Relaxed structures: Ba4Nb2O9

One point defect at a time was put into Ba4Nb2O9: Ba vacancy (site 1 of 3); Ba vacancy (site 2 of 3); Ba vacancy (site 3 of 3). The perfect cell has 30 atoms. Its lattice was held, and the atoms relaxed.

A neutral Ba vacancy (site 1 of 3) in Ba4Nb2O9 (P63/m), 30-atom cell, spin-polarized, relaxed in PBEsol (VASP):
{"group": "P-6", "cell": {"a": 6.037, "c": 16.437}, "sites": [["Ba", "1a", 0, 0, 0], ["Ba", "2g", 0, 0, 0.2531], ["Ba", "2h", "1/3", "2/3", 0.1168], ["Ba", "2i", "2/3", "1/3", 0.39], ["Nb", "2h", "1/3", "2/3", 0.4019], ["Nb", "2i", "2/3", "1/3", 0.0914], ["O", "3j", 0.4721, 0.0417, 0], ["O", "3k", 0.06, 0.5638, 0.5], ["O", "6l", 0.0905, 0.3724, 0.3488], ["O", "6l", 0.3513, 0.2434, 0.1406]]}

A neutral Ba vacancy (site 3 of 3) in Ba4Nb2O9 (P63/m), 30-atom cell, spin-polarized, relaxed in PBEsol (VASP):
{"group": "P-3", "cell": {"a": 6.037, "c": 16.437}, "sites": [["Ba", "1a", 0, 0, 0], ["Ba", "2c", 0, 0, 0.2878], ["Ba", "2d", "1/3", "2/3", 0.1524], ["Ba", "2d", "1/3", "2/3", 0.4398], ["Nb", "2d", "1/3", "2/3", 0.6524], ["Nb", "2d", "1/3", "2/3", 0.8403], ["O", "6g", 0.0573, 0.5956, 0.7442], ["O", "6g", 0.0967, 0.3582, 0.8891], ["O", "6g", 0.0983, 0.367, 0.5971]]}
